Relaxed structures: YbSi

Films of YbSi with (001) faces were cut to different thicknesses. Each has the bulk's composition, and bare surfaces. The in-plane lattice was held at the bulk's, and all atoms relaxed.

YbSi (Cmcm), relaxed in PBEsol (VASP):
{"group": "Cmcm", "cell": {"a": 4.426, "b": 10.527, "c": 3.834}, "sites": [["Si", "4c", 0, 0.4302, 0.25], ["Yb", "4c", 0, 0.1395, 0.25]]}

The (001) surface of YbSi (Cmcm), 3.8 Å film, relaxed in PBEsol (VASP):
4
Lattice="5.7094 0.0014 0 -1.7168 4.0799 0 0 0 14.9176" pbc="T T F"
Yb 1.296 0.545 6.414
Si 4.136 1.74 6.596
Si -0.143 2.341 8.321
Yb 2.697 3.536 8.503

The (001) surface of YbSi (Cmcm), 7.7 Å film, relaxed in PBEsol (VASP):
8
Lattice="5.7094 0.0014 0 -1.7168 4.0799 0 0 0 18.7527" pbc="T T F"
Yb 1.264 0.532 6.311
Si 4.169 1.754 6.434
Si -0.275 2.285 8.354
Yb 2.583 3.488 8.401
Yb 1.409 0.593 10.352
Si 4.268 1.796 10.399
Si -0.177 2.327 12.319
Yb 2.728 3.549 12.441

The (001) surface of YbSi (Cmcm), 11.5 Å film, relaxed in PBEsol (VASP):
12
Lattice="5.7094 0.0014 0 -1.7168 4.0799 0 0 0 22.5878" pbc="T T F"
Yb 1.264 0.532 6.274
Si 4.203 1.769 6.411
Yb 2.595 3.493 8.309
Si -0.264 2.29 8.353
Yb 1.332 0.56 10.3
Si 4.184 1.761 10.32
Si -0.191 2.321 12.268
Yb 2.661 3.521 12.287
Si 4.257 1.791 14.235
Yb 1.397 0.588 14.279
Si -0.211 2.312 16.177
Yb 2.729 3.549 16.314

The (001) surface of YbSi (Cmcm), 15.3 Å film, relaxed in PBEsol (VASP):
16
Lattice="5.7094 0.0014 0 -1.7168 4.0799 0 0 0 26.4229" pbc="T T F"
Yb 1.268 0.534 6.282
Si 4.203 1.769 6.414
Yb 2.611 3.5 8.303
Si -0.242 2.299 8.351
Yb 1.345 0.566 10.264
Si 4.195 1.765 10.315
Yb 2.65 3.516 12.226
Si -0.187 2.323 12.256
Yb 1.343 0.565 14.197
Si 4.179 1.759 14.167
Si -0.203 2.316 16.108
Yb 2.648 3.515 16.159
Yb 1.382 0.581 18.12
Si 4.235 1.782 18.072
Si -0.21 2.313 20.008
Yb 2.725 3.548 20.141
